Relaxed structures: MgBiO3

In MgBiO3, one Mg atom in 8 (site 2 of 2) was replaced by Na, Sc or Lu. All runs used one cell of 40 atoms, in which the atoms and the lattice relaxed.

Na substituting for Mg (site 2 of 2) in MgBiO3 (R3), 1 in 8, spin-polarized, relaxed in r2SCAN:
{"group": "R3", "cell": {"a": 11.135, "c": 14.302}, "sites": [["Bi", "3a", 0, 0, 0.0106], ["Bi", "3a", 0, 0, 0.7234], ["Bi", "9b", 0.1666, 0.3334, 0.0566], ["Bi", "9b", 0.1684, 0.8309, 0.3309], ["Mg", "3a", 0, 0, 0.5143], ["Mg", "9b", 0.0031, 0.5016, 0.5134], ["Mg", "9b", 0.165, 0.8288, 0.5553], ["Na", "3a", 0, 0, 0.2316], ["O", "9b", 0.0057, 0.3505, 0.1236], ["O", "9b", 0.0058, 0.8452, 0.1202], ["O", "9b", 0.0089, 0.1884, 0.9553], ["O", "9b", 0.0097, 0.8267, 0.4553], ["O", "9b", 0.0187, 0.7079, 0.9504], ["O", "9b", 0.0287, 0.1537, 0.6198], ["O", "9b", 0.1705, 0.4651, 0.9531], ["O", "9b", 0.1751, 0.6841, 0.4564]]}

Na substituting for Mg (site 2 of 2) in MgBiO3 (R3), 1 in 8, spin-polarized, relaxed in PBEsol:
{"group": "R3", "cell": {"a": 11.149, "c": 14.309}, "sites": [["Bi", "3a", 0, 0, 0.0117], ["Bi", "3a", 0, 0, 0.7235], ["Bi", "9b", 0.1665, 0.3335, 0.0566], ["Bi", "9b", 0.1683, 0.8307, 0.332], ["Mg", "3a", 0, 0, 0.5141], ["Mg", "9b", 0.0034, 0.5016, 0.513], ["Mg", "9b", 0.1652, 0.8291, 0.5558], ["Na", "3a", 0, 0, 0.2331], ["O", "9b", 0.0052, 0.8453, 0.1203], ["O", "9b", 0.0052, 0.3512, 0.1236], ["O", "9b", 0.0096, 0.1881, 0.9548], ["O", "9b", 0.0105, 0.8273, 0.4552], ["O", "9b", 0.0189, 0.7069, 0.9498], ["O", "9b", 0.0278, 0.1533, 0.6193], ["O", "9b", 0.1692, 0.4646, 0.9523], ["O", "9b", 0.1746, 0.6842, 0.4567]]}

Na substituting for Mg (site 2 of 2) in MgBiO3 (R3), 1 in 8, spin-polarized, relaxed in HSE06:
{"group": "R3", "cell": {"a": 11.109, "c": 14.302}, "sites": [["Bi", "3a", 0, 0, 0.011], ["Bi", "3a", 0, 0, 0.7226], ["Bi", "9b", 0.0003, 0.5001, 0.7223], ["Bi", "9b", 0.1686, 0.3376, 0.3325], ["Mg", "3a", 0, 0, 0.5143], ["Mg", "9b", 0.0028, 0.5014, 0.5131], ["Mg", "9b", 0.1644, 0.8279, 0.5563], ["Na", "3a", 0, 0, 0.2323], ["O", "9b", 0.0071, 0.3504, 0.1224], ["O", "9b", 0.0073, 0.8455, 0.119], ["O", "9b", 0.008, 0.825, 0.4543], ["O", "9b", 0.0085, 0.1872, 0.9562], ["O", "9b", 0.02, 0.7083, 0.9506], ["O", "9b", 0.029, 0.1535, 0.6206], ["O", "9b", 0.1689, 0.464, 0.9536], ["O", "9b", 0.1738, 0.1565, 0.7893]]}

Sc substituting for Mg (site 2 of 2) in MgBiO3 (R3), 1 in 8, relaxed in r2SCAN:
{"group": "R3", "cell": {"a": 11.131, "c": 14.327}, "sites": [["Bi", "3a", 0, 0, 0.7228], ["Bi", "3a", 0, 0, 0.9908], ["Bi", "9b", 0.0018, 0.5011, 0.725], ["Bi", "9b", 0.1668, 0.8314, 0.3341], ["Mg", "3a", 0, 0, 0.5149], ["Mg", "9b", 0.0014, 0.5006, 0.2235], ["Mg", "9b", 0.003, 0.5008, 0.5148], ["O", "9b", 0.0058, 0.3517, 0.1247], ["O", "9b", 0.0132, 0.8275, 0.457], ["O", "9b", 0.0149, 0.7058, 0.9526], ["O", "9b", 0.0152, 0.2078, 0.9518], ["O", "9b", 0.0254, 0.1515, 0.6204], ["O", "9b", 0.151, 0.1498, 0.1212], ["O", "9b", 0.1752, 0.6856, 0.4573], ["O", "9b", 0.1793, 0.0395, 0.285], ["Sc", "3a", 0, 0, 0.22]]}

Sc substituting for Mg (site 2 of 2) in MgBiO3 (R3), 1 in 8, relaxed in PBEsol:
{"group": "R3", "cell": {"a": 11.132, "c": 14.327}, "sites": [["Bi", "3a", 0, 0, 0.7234], ["Bi", "3a", 0, 0, 0.992], ["Bi", "9b", 0.0015, 0.501, 0.725], ["Bi", "9b", 0.1671, 0.8317, 0.3345], ["Mg", "3a", 0, 0, 0.5149], ["Mg", "9b", 0.0014, 0.5006, 0.2237], ["Mg", "9b", 0.0024, 0.5009, 0.5143], ["O", "9b", 0.0057, 0.3516, 0.1249], ["O", "9b", 0.0132, 0.8277, 0.4574], ["O", "9b", 0.0152, 0.7051, 0.9524], ["O", "9b", 0.0158, 0.2077, 0.9514], ["O", "9b", 0.0244, 0.1514, 0.6198], ["O", "9b", 0.15, 0.1491, 0.1213], ["O", "9b", 0.1739, 0.6862, 0.4575], ["O", "9b", 0.1788, 0.0392, 0.2845], ["Sc", "3a", 0, 0, 0.2204]]}

Sc substituting for Mg (site 2 of 2) in MgBiO3 (R3), 1 in 8, relaxed in HSE06:
{"group": "R3", "cell": {"a": 11.107, "c": 14.309}, "sites": [["Bi", "3a", 0, 0, 0.7219], ["Bi", "3a", 0, 0, 0.9919], ["Bi", "9b", 0.0017, 0.501, 0.7241], ["Bi", "9b", 0.1665, 0.8313, 0.3355], ["Mg", "3a", 0, 0, 0.5149], ["Mg", "9b", 0.0017, 0.5006, 0.2243], ["Mg", "9b", 0.0032, 0.5008, 0.5148], ["O", "9b", 0.0011, 0.8502, 0.1207], ["O", "9b", 0.0074, 0.3522, 0.1236], ["O", "9b", 0.012, 0.8258, 0.4561], ["O", "9b", 0.0152, 0.7062, 0.9534], ["O", "9b", 0.0157, 0.2079, 0.9523], ["O", "9b", 0.0248, 0.1509, 0.621], ["O", "9b", 0.1757, 0.1567, 0.7894], ["O", "9b", 0.1794, 0.0398, 0.2854], ["Sc", "3a", 0, 0, 0.2202]]}

Lu substituting for Mg (site 2 of 2) in MgBiO3 (R3), 1 in 8, relaxed in r2SCAN:
{"group": "R3", "cell": {"a": 11.181, "c": 14.393}, "sites": [["Bi", "3a", 0, 0, 0.7223], ["Bi", "3a", 0, 0, 0.9876], ["Bi", "9b", 0.0029, 0.5019, 0.7246], ["Bi", "9b", 0.1684, 0.8307, 0.3361], ["Lu", "3a", 0, 0, 0.2198], ["Mg", "3a", 0, 0, 0.515], ["Mg", "9b", 0.0013, 0.502, 0.2242], ["Mg", "9b", 0.0067, 0.5016, 0.5149], ["O", "9b", 0.0059, 0.3522, 0.1242], ["O", "9b", 0.0128, 0.8275, 0.4559], ["O", "9b", 0.0135, 0.2047, 0.9515], ["O", "9b", 0.0175, 0.7066, 0.9516], ["O", "9b", 0.0277, 0.1522, 0.6207], ["O", "9b", 0.1569, 0.1524, 0.1199], ["O", "9b", 0.1747, 0.156, 0.792], ["O", "9b", 0.1842, 0.4804, 0.9532]]}

Lu substituting for Mg (site 2 of 2) in MgBiO3 (R3), 1 in 8, relaxed in PBEsol:
{"group": "R3", "cell": {"a": 11.182, "c": 14.394}, "sites": [["Bi", "3a", 0, 0, 0.7231], ["Bi", "3a", 0, 0, 0.9895], ["Bi", "9b", 0.0024, 0.5015, 0.7246], ["Bi", "9b", 0.1684, 0.8304, 0.3364], ["Lu", "3a", 0, 0, 0.2204], ["Mg", "3a", 0, 0, 0.5151], ["Mg", "9b", 0.0012, 0.5018, 0.2243], ["Mg", "9b", 0.0061, 0.5017, 0.5145], ["O", "9b", 0.0057, 0.3519, 0.1244], ["O", "9b", 0.0127, 0.8276, 0.4563], ["O", "9b", 0.0142, 0.2045, 0.9511], ["O", "9b", 0.0175, 0.7057, 0.9514], ["O", "9b", 0.0266, 0.152, 0.62], ["O", "9b", 0.1556, 0.1518, 0.12], ["O", "9b", 0.1757, 0.686, 0.4588], ["O", "9b", 0.1842, 0.4806, 0.9526]]}

Lu substituting for Mg (site 2 of 2) in MgBiO3 (R3), 1 in 8, relaxed in HSE06:
{"group": "R3", "cell": {"a": 11.161, "c": 14.384}, "sites": [["Bi", "3a", 0, 0, 0.7214], ["Bi", "3a", 0, 0, 0.9881], ["Bi", "9b", 0.003, 0.502, 0.7237], ["Bi", "9b", 0.1687, 0.8311, 0.3378], ["Lu", "3a", 0, 0, 0.2199], ["Mg", "3a", 0, 0, 0.5153], ["Mg", "9b", 0.0014, 0.5025, 0.2253], ["Mg", "9b", 0.0074, 0.5016, 0.5149], ["O", "9b", 0.0074, 0.3527, 0.123], ["O", "9b", 0.0117, 0.8259, 0.4548], ["O", "9b", 0.0136, 0.2046, 0.952], ["O", "9b", 0.0186, 0.7073, 0.9519], ["O", "9b", 0.028, 0.1519, 0.6214], ["O", "9b", 0.1562, 0.1534, 0.119], ["O", "9b", 0.1727, 0.1541, 0.7912], ["O", "9b", 0.183, 0.4798, 0.9537]]}
